Computed properties of Y2Ru3RhB4C2 (C222)

Y2Ru3RhB4C2 was modelled from YRh2B2C (I4/mmm) by replacing 75% of the Rh by Co in an ordered pattern, then replacing Co by Ru.

Method
We optimised the atoms and lattice with plane-wave r2SCAN in VASP, keeping the symmetry. We then ran the hybrid HSE06 (VASP) on the result. For comparison we relaxed it with PBEsol (VASP) and the machine-learned potential MACE-MPA-0.

Computing times, on virtual CPUs of a shared Intel Xeon server
Method | k-points | One run
r2SCAN (VASP) | 7×7×7 | not given
r2SCAN (GPAW) | 7×7×7 | 6.5 min on 8 CPUs
PBEsol (VASP) | 7×7×7 | not given
TM (VASP) | 7×7×7 | not given
HSE06 (VASP) | 6×6×6 | not given
MACE-MPA-0 | n/a | under 1 s on 1 CPU
One run is the wall time to compute the 12-atom cell from scratch, at fixed geometry with those k-points, plus any analysis of its bands, orbitals and charges, which differs between methods. HSE06 (VASP) takes its exact exchange from every second k-point along each axis.

The formation energy's elemental references include diamond-cubic C. HSE06 tends to make a metal's bands too wide and its moments too large, so a GGA is often nearer to measurement. The density of states is a broadened average over interpolated bands, and can be 20% or more from the value at the Fermi level itself. A review of the runs doubts the density of states, as the average over energy may be far from the value at the Fermi level itself, and can even change the other way.

Structure
The crystal is orthorhombic (C222). Its primitive cell in extended XYZ format, in Å:
12
Lattice="3.6801 3.6801 0 3.6852 -3.6852 0 1.8401 1.8401 -5.4642" pbc="T T T"
B 1.851 1.831 -1.492
B 5.512 1.846 -1.492
B 3.674 0.008 -3.972
B 3.689 3.669 -3.972
C 1.851 1.829 0
C 1.832 -1.832 0
Y 3.675 -3.675 0
Y 3.693 -0.013 0
Ru 1.841 -0.001 -2.732
Ru 5.524 -0.004 -2.732
Ru 3.684 -1.844 -2.732
Rh 3.681 1.839 -2.732

Properties
Formation energy (eV/atom): r2SCAN gives −0.455, PBEsol gives −0.384, MACE-MPA-0 gives −0.410
Volume per atom (Å³): r2SCAN gives 12.35, PBEsol gives 12.13, MACE-MPA-0 gives 12.34
Bulk modulus (GPa): MACE-MPA-0 gives 196
Density of states within 0.4 eV of E_F (states/eV per atom): r2SCAN gives 0.66, HSE06 gives 0.45, PBEsol gives 0.68

It has no band gap in r2SCAN, and the states at the Fermi level are mainly Ru d. It has none in HSE06 either.

Stability
At 0 K, MACE-MPA-0 finds no imaginary vibration in a supercell of 48 atoms.